Relaxed structures: Ta3NbMo2

In Ta3NbMo2, every Mo atom was replaced by Cr, W or Re. Each began in the structure of Ta3NbMo2, and the atoms and the lattice relaxed within its symmetry.

Ta3NbMo2 (P4/mmm), relaxed in LDA (VASP):
{"group": "P4/mmm", "cell": {"a": 3.192, "c": 9.693}, "sites": [["Mo", "2h", 0.5, 0.5, 0.1652], ["Nb", "1d", 0.5, 0.5, 0.5], ["Ta", "1a", 0, 0, 0], ["Ta", "2g", 0, 0, 0.3246]]}

Ta3NbMo2 (P4/mmm), relaxed in r2SCAN+rVV10 (our DFT code):
{"group": "P4/mmm", "cell": {"a": 3.221, "c": 9.808}, "sites": [["Mo", "2h", 0.5, 0.5, 0.1652], ["Nb", "1d", 0.5, 0.5, 0.5], ["Ta", "1a", 0, 0, 0], ["Ta", "2g", 0, 0, 0.3237]]}

Ta3NbMo2 (P4/mmm), relaxed in MS-PBEl (VASP):
{"group": "P4/mmm", "cell": {"a": 3.218, "c": 9.795}, "sites": [["Mo", "2h", 0.5, 0.5, 0.1652], ["Nb", "1d", 0.5, 0.5, 0.5], ["Ta", "1a", 0, 0, 0], ["Ta", "2g", 0, 0, 0.3243]]}

Ta3NbMo2 (P4/mmm), relaxed in HISS (our DFT code):
{"group": "P4/mmm", "cell": {"a": 3.217, "c": 9.872}, "sites": [["Mo", "2h", 0.5, 0.5, 0.165], ["Nb", "1d", 0.5, 0.5, 0.5], ["Ta", "1a", 0, 0, 0], ["Ta", "2g", 0, 0, 0.3196]]}

Ta3NbMo2 (P4/mmm), relaxed in vdW-DF-cx (SIESTA):
{"group": "P4/mmm", "cell": {"a": 3.216, "c": 9.764}, "sites": [["Mo", "2h", 0.5, 0.5, 0.1653], ["Nb", "1d", 0.5, 0.5, 0.5], ["Ta", "1a", 0, 0, 0], ["Ta", "2g", 0, 0, 0.3251]]}

Ta3NbCr2 (P4/mmm), relaxed in PBEsol (our DFT code):
{"group": "P4/mmm", "cell": {"a": 3.107, "c": 9.6}, "sites": [["Cr", "2h", 0.5, 0.5, 0.1615], ["Nb", "1d", 0.5, 0.5, 0.5], ["Ta", "1a", 0, 0, 0], ["Ta", "2g", 0, 0, 0.3141]]}

Ta3NbCr2 (P4/mmm), relaxed in LDA (VASP):
{"group": "P4/mmm", "cell": {"a": 3.086, "c": 9.544}, "sites": [["Cr", "2h", 0.5, 0.5, 0.1613], ["Nb", "1d", 0.5, 0.5, 0.5], ["Ta", "1a", 0, 0, 0], ["Ta", "2g", 0, 0, 0.3133]]}

Ta3NbCr2 (P4/mmm), relaxed in r2SCAN+rVV10 (our DFT code):
{"group": "P4/mmm", "cell": {"a": 3.114, "c": 9.688}, "sites": [["Cr", "2h", 0.5, 0.5, 0.1612], ["Nb", "1d", 0.5, 0.5, 0.5], ["Ta", "1a", 0, 0, 0], ["Ta", "2g", 0, 0, 0.3119]]}

Ta3NbCr2 (P4/mmm), relaxed in MS-PBEl (VASP):
{"group": "P4/mmm", "cell": {"a": 3.111, "c": 9.681}, "sites": [["Cr", "2h", 0.5, 0.5, 0.1613], ["Nb", "1d", 0.5, 0.5, 0.5], ["Ta", "1a", 0, 0, 0], ["Ta", "2g", 0, 0, 0.3114]]}

Ta3NbCr2 (P4/mmm), relaxed in HSE06 (our DFT code):
{"group": "P4/mmm", "cell": {"a": 3.107, "c": 9.816}, "sites": [["Cr", "2h", 0.5, 0.5, 0.1608], ["Nb", "1d", 0.5, 0.5, 0.5], ["Ta", "1a", 0, 0, 0], ["Ta", "2g", 0, 0, 0.3063]]}

Ta3NbCr2 (P4/mmm), relaxed in HISS (our DFT code):
{"group": "P4/mmm", "cell": {"a": 3.091, "c": 9.939}, "sites": [["Cr", "2h", 0.5, 0.5, 0.1591], ["Nb", "1d", 0.5, 0.5, 0.5], ["Ta", "1a", 0, 0, 0], ["Ta", "2g", 0, 0, 0.302]]}

Ta3NbW2 (P4/mmm), relaxed in LDA (VASP):
{"group": "P4/mmm", "cell": {"a": 3.2, "c": 9.719}, "sites": [["Nb", "1d", 0.5, 0.5, 0.5], ["Ta", "1a", 0, 0, 0], ["Ta", "2g", 0, 0, 0.3261], ["W", "2h", 0.5, 0.5, 0.1656]]}

Ta3NbW2 (P4/mmm), relaxed in r2SCAN+rVV10 (our DFT code):
{"group": "P4/mmm", "cell": {"a": 3.231, "c": 9.807}, "sites": [["Nb", "1d", 0.5, 0.5, 0.5], ["Ta", "1a", 0, 0, 0], ["Ta", "2g", 0, 0, 0.325], ["W", "2h", 0.5, 0.5, 0.1656]]}

Ta3NbW2 (P4/mmm), relaxed in MS-PBEl (VASP):
{"group": "P4/mmm", "cell": {"a": 3.225, "c": 9.795}, "sites": [["Nb", "1d", 0.5, 0.5, 0.5], ["Ta", "1a", 0, 0, 0], ["Ta", "2g", 0, 0, 0.3255], ["W", "2h", 0.5, 0.5, 0.1655]]}

Ta3NbW2 (P4/mmm), relaxed in HISS (our DFT code):
{"group": "P4/mmm", "cell": {"a": 3.229, "c": 9.863}, "sites": [["Nb", "1d", 0.5, 0.5, 0.5], ["Ta", "1a", 0, 0, 0], ["Ta", "2g", 0, 0, 0.3231], ["W", "2h", 0.5, 0.5, 0.165]]}

Ta3NbRe2 (P4/mmm), relaxed in PBEsol (our DFT code):
{"group": "P4/mmm", "cell": {"a": 3.188, "c": 9.705}, "sites": [["Nb", "1d", 0.5, 0.5, 0.5], ["Re", "2h", 0.5, 0.5, 0.163], ["Ta", "1a", 0, 0, 0], ["Ta", "2g", 0, 0, 0.325]]}

Ta3NbRe2 (P4/mmm), relaxed in LDA (VASP):
{"group": "P4/mmm", "cell": {"a": 3.176, "c": 9.665}, "sites": [["Nb", "1d", 0.5, 0.5, 0.5], ["Re", "2h", 0.5, 0.5, 0.1631], ["Ta", "1a", 0, 0, 0], ["Ta", "2g", 0, 0, 0.3251]]}

Ta3NbRe2 (P4/mmm), relaxed in r2SCAN+rVV10 (our DFT code):
{"group": "P4/mmm", "cell": {"a": 3.197, "c": 9.75}, "sites": [["Nb", "1d", 0.5, 0.5, 0.5], ["Re", "2h", 0.5, 0.5, 0.1626], ["Ta", "1a", 0, 0, 0], ["Ta", "2g", 0, 0, 0.324]]}

Ta3NbRe2 (P4/mmm), relaxed in MS-PBEl (VASP):
{"group": "P4/mmm", "cell": {"a": 3.192, "c": 9.727}, "sites": [["Nb", "1d", 0.5, 0.5, 0.5], ["Re", "2h", 0.5, 0.5, 0.1627], ["Ta", "1a", 0, 0, 0], ["Ta", "2g", 0, 0, 0.3243]]}

Ta3NbRe2 (P4/mmm), relaxed in HSE06 (our DFT code):
{"group": "P4/mmm", "cell": {"a": 3.195, "c": 9.816}, "sites": [["Nb", "1d", 0.5, 0.5, 0.5], ["Re", "2h", 0.5, 0.5, 0.1621], ["Ta", "1a", 0, 0, 0], ["Ta", "2g", 0, 0, 0.3222]]}

Ta3NbRe2 (P4/mmm), relaxed in HISS (our DFT code):
{"group": "P4/mmm", "cell": {"a": 3.186, "c": 9.846}, "sites": [["Nb", "1d", 0.5, 0.5, 0.5], ["Re", "2h", 0.5, 0.5, 0.1615], ["Ta", "1a", 0, 0, 0], ["Ta", "2g", 0, 0, 0.3202]]}

Ta3NbRe2 (P4/mmm), relaxed in vdW-DF-cx (SIESTA):
{"group": "P4/mmm", "cell": {"a": 3.195, "c": 9.719}, "sites": [["Nb", "1d", 0.5, 0.5, 0.5], ["Re", "2h", 0.5, 0.5, 0.163], ["Ta", "1a", 0, 0, 0], ["Ta", "2g", 0, 0, 0.3252]]}

Ta3NbCr2 (P4/mmm), held on the lattice of Ta3NbMo2, relaxed in r2SCAN (our DFT code):
{"group": "P4/mmm", "cell": {"a": 3.229, "c": 9.839}, "sites": [["Cr", "2h", 0.5, 0.5, 0.1613], ["Nb", "1d", 0.5, 0.5, 0.5], ["Ta", "1a", 0, 0, 0], ["Ta", "2g", 0, 0, 0.311]]}

Ta3NbCr2 (P4/mmm), held on the lattice of Ta3NbMo2, relaxed in PBEsol (our DFT code):
{"group": "P4/mmm", "cell": {"a": 3.208, "c": 9.749}, "sites": [["Cr", "2h", 0.5, 0.5, 0.1617], ["Nb", "1d", 0.5, 0.5, 0.5], ["Ta", "1a", 0, 0, 0], ["Ta", "2g", 0, 0, 0.3135]]}

Ta3NbCr2 (P4/mmm), held on the lattice of Ta3NbMo2, relaxed in LDA (VASP):
{"group": "P4/mmm", "cell": {"a": 3.192, "c": 9.694}, "sites": [["Cr", "2h", 0.5, 0.5, 0.1615], ["Nb", "1d", 0.5, 0.5, 0.5], ["Ta", "1a", 0, 0, 0], ["Ta", "2g", 0, 0, 0.3127]]}

Ta3NbCr2 (P4/mmm), held on the lattice of Ta3NbMo2, relaxed in r2SCAN+rVV10 (our DFT code):
{"group": "P4/mmm", "cell": {"a": 3.221, "c": 9.807}, "sites": [["Cr", "2h", 0.5, 0.5, 0.1613], ["Nb", "1d", 0.5, 0.5, 0.5], ["Ta", "1a", 0, 0, 0], ["Ta", "2g", 0, 0, 0.3113]]}

Ta3NbCr2 (P4/mmm), held on the lattice of Ta3NbMo2, relaxed in MS-PBEl (VASP):
{"group": "P4/mmm", "cell": {"a": 3.218, "c": 9.795}, "sites": [["Cr", "2h", 0.5, 0.5, 0.1616], ["Nb", "1d", 0.5, 0.5, 0.5], ["Ta", "1a", 0, 0, 0], ["Ta", "2g", 0, 0, 0.3108]]}

Ta3NbCr2 (P4/mmm), held on the lattice of Ta3NbMo2, relaxed in HSE06 (our DFT code):
{"group": "P4/mmm", "cell": {"a": 3.218, "c": 9.865}, "sites": [["Cr", "2h", 0.5, 0.5, 0.1612], ["Nb", "1d", 0.5, 0.5, 0.5], ["Ta", "1a", 0, 0, 0], ["Ta", "2g", 0, 0, 0.3064]]}

Ta3NbCr2 (P4/mmm), held on the lattice of Ta3NbMo2, relaxed in HISS (our DFT code):
{"group": "P4/mmm", "cell": {"a": 3.217, "c": 9.875}, "sites": [["Cr", "2h", 0.5, 0.5, 0.1604], ["Nb", "1d", 0.5, 0.5, 0.5], ["Ta", "1a", 0, 0, 0], ["Ta", "2g", 0, 0, 0.3037]]}
